Relaxed structures: Pb2ZrTiO6

In Pb2ZrTiO6, one Pb atom in 8 (site 2 of 2) was replaced by Sb or Bi. All runs used one cell of 40 atoms, in which the atoms and the lattice relaxed.

Bi substituting for Pb (site 2 of 2) in Pb2ZrTiO6 (P4mm), 1 in 8, spin-polarized, relaxed in PBEsol:
{"group": "I4mm", "cell": {"a": 8.013, "c": 16.66}, "sites": [["Bi", "2a", 0, 0, 0.2841], ["O", "8c", 0.2463, 0.2463, 0.7499], ["O", "8c", 0.2474, 0.2474, 0.5109], ["O", "8d", 0, 0.2349, 0.3616], ["O", "8d", 0, 0.2491, 0.6293], ["O", "8d", 0, 0.2503, 0.129], ["O", "8d", 0, 0.2616, 0.8695], ["Pb", "2a", 0, 0, 0.0422], ["Pb", "2a", 0, 0, 0.5384], ["Pb", "2a", 0, 0, 0.762], ["Pb", "4b", 0, 0.5, 0.0402], ["Pb", "4b", 0, 0.5, 0.2669], ["Ti", "8c", 0.2499, 0.2499, 0.6418], ["Zr", "8c", 0.2475, 0.2475, 0.8929]]}
